Relaxed structures: ZrAgAl

The outermost plane of Ag on both faces of a (001) film of ZrAgAl was replaced by Cu, Au or Hg. The film has 15 atoms in its cell. They relaxed, at the in-plane lattice that an earlier step gave it.

A (001) film of ZrAgAl, about 11 Å thick (on the ordered crystal's own axes), relaxed in PBEsol:
15
Lattice="8.1588 0 0 -0.5889 3.0434 0 0 0 21.679" pbc="T T F"
Al 7.238 1.4 6.35
Zr 1.718 0.333 6.649
Ag 4.596 0.889 6.73
Zr 5.844 2.709 8.637
Al 0.346 1.646 8.669
Ag 2.983 2.156 8.742
Zr 1.742 0.337 10.84
Ag 4.587 0.888 10.84
Al 7.161 1.386 10.84
Ag 2.983 2.156 12.937
Al 0.346 1.646 13.01
Zr 5.844 2.709 13.042
Ag 4.596 0.889 14.949
Zr 1.718 0.333 15.03
Al 7.238 1.4 15.329

A (001) film of ZrAgAl, about 11 Å thick (on the ordered crystal's own axes), relaxed in r2SCAN:
15
Lattice="8.1588 0 0 -0.5889 3.0434 0 0 0 21.679" pbc="T T F"
Al 7.235 1.4 6.313
Zr 1.704 0.33 6.58
Ag 4.591 0.888 6.648
Al 0.349 1.646 8.642
Zr 5.854 2.711 8.607
Ag 2.987 2.157 8.705
Zr 1.739 0.336 10.84
Ag 4.591 0.888 10.84
Al 7.171 1.388 10.84
Al 0.349 1.646 13.037
Ag 2.987 2.157 12.974
Zr 5.854 2.711 13.072
Ag 4.591 0.888 15.031
Zr 1.704 0.33 15.099
Al 7.235 1.4 15.366

A (001) film of ZrAgAl, about 11 Å thick (on the ordered crystal's own axes), with Cu for the outermost Ag, relaxed in PBEsol:
15
Lattice="8.1588 0 0 -0.5889 3.0434 0 0 0 21.9784" pbc="T T F"
Al 7.2 1.393 6.527
Zr 1.734 0.335 6.826
Cu 4.639 0.898 7.147
Al 0.343 1.645 8.829
Zr 5.817 2.704 8.776
Ag 2.992 2.158 8.862
Zr 1.749 0.338 10.989
Ag 4.582 0.887 10.989
Al 7.157 1.385 10.989
Al 0.343 1.645 13.15
Ag 2.992 2.158 13.116
Zr 5.817 2.704 13.202
Cu 4.639 0.898 14.831
Zr 1.734 0.335 15.152
Al 7.2 1.393 15.452

A (001) film of ZrAgAl, about 11 Å thick (on the ordered crystal's own axes), with Cu for the outermost Ag, relaxed in r2SCAN:
15
Lattice="8.1588 0 0 -0.5889 3.0434 0 0 0 21.9784" pbc="T T F"
Al 7.196 1.392 6.485
Zr 1.72 0.333 6.761
Cu 4.642 0.898 7.082
Zr 5.826 2.706 8.746
Al 0.343 1.645 8.802
Ag 2.994 2.158 8.82
Zr 1.747 0.338 10.989
Ag 4.584 0.887 10.989
Al 7.167 1.387 10.989
Al 0.343 1.645 13.176
Ag 2.994 2.158 13.158
Zr 5.826 2.706 13.233
Cu 4.642 0.898 14.896
Zr 1.72 0.333 15.218
Al 7.196 1.392 15.493

A (001) film of ZrAgAl, about 11 Å thick (on the ordered crystal's own axes), with Au for the outermost Ag, relaxed in PBEsol:
15
Lattice="8.1588 0 0 -0.5889 3.0434 0 0 0 21.9784" pbc="T T F"
Al 7.243 1.401 6.466
Zr 1.751 0.339 6.802
Au 4.626 0.895 6.956
Al 0.333 1.643 8.808
Zr 5.832 2.707 8.758
Ag 2.96 2.151 8.939
Zr 1.717 0.332 10.989
Ag 4.587 0.888 10.989
Al 7.147 1.383 10.989
Ag 2.96 2.151 13.039
Al 0.333 1.643 13.17
Zr 5.832 2.707 13.221
Au 4.626 0.895 15.023
Zr 1.751 0.339 15.176
Al 7.243 1.401 15.513

A (001) film of ZrAgAl, about 11 Å thick (on the ordered crystal's own axes), with Au for the outermost Ag, relaxed in r2SCAN:
15
Lattice="8.1588 0 0 -0.5889 3.0434 0 0 0 21.9784" pbc="T T F"
Al 7.241 1.401 6.424
Zr 1.738 0.336 6.736
Au 4.627 0.895 6.88
Zr 5.841 2.709 8.723
Al 0.334 1.643 8.782
Ag 2.962 2.152 8.908
Zr 1.711 0.331 10.989
Ag 4.59 0.888 10.989
Al 7.152 1.384 10.989
Ag 2.962 2.152 13.07
Al 0.334 1.643 13.196
Zr 5.841 2.709 13.256
Au 4.627 0.895 15.098
Zr 1.738 0.336 15.242
Al 7.241 1.401 15.554

A (001) film of ZrAgAl, about 11 Å thick (on the ordered crystal's own axes), with Hg for the outermost Ag, relaxed in PBEsol:
15
Lattice="8.1588 0 0 -0.5889 3.0434 0 0 0 21.9784" pbc="T T F"
Al 7.28 1.409 6.462
Hg 4.585 0.887 6.718
Zr 1.723 0.333 6.801
Al 0.338 1.644 8.818
Zr 5.847 2.71 8.796
Ag 2.973 2.154 8.959
Zr 1.708 0.331 10.989
Ag 4.586 0.887 10.989
Al 7.153 1.384 10.989
Ag 2.973 2.154 13.019
Al 0.338 1.644 13.16
Zr 5.847 2.71 13.182
Zr 1.723 0.333 15.177
Hg 4.585 0.887 15.26
Al 7.28 1.409 15.517

A (001) film of ZrAgAl, about 11 Å thick (on the ordered crystal's own axes), with Hg for the outermost Ag, relaxed in r2SCAN:
15
Lattice="8.1588 0 0 -0.5889 3.0434 0 0 0 21.9784" pbc="T T F"
Al 7.276 1.408 6.423
Hg 4.581 0.886 6.625
Zr 1.716 0.332 6.738
Al 0.342 1.645 8.794
Zr 5.854 2.711 8.761
Ag 2.977 2.155 8.932
Zr 1.699 0.329 10.989
Ag 4.589 0.888 10.989
Al 7.156 1.385 10.989
Ag 2.977 2.155 13.047
Al 0.342 1.645 13.185
Zr 5.854 2.711 13.217
Zr 1.716 0.332 15.24
Hg 4.581 0.886 15.354
Al 7.276 1.408 15.556
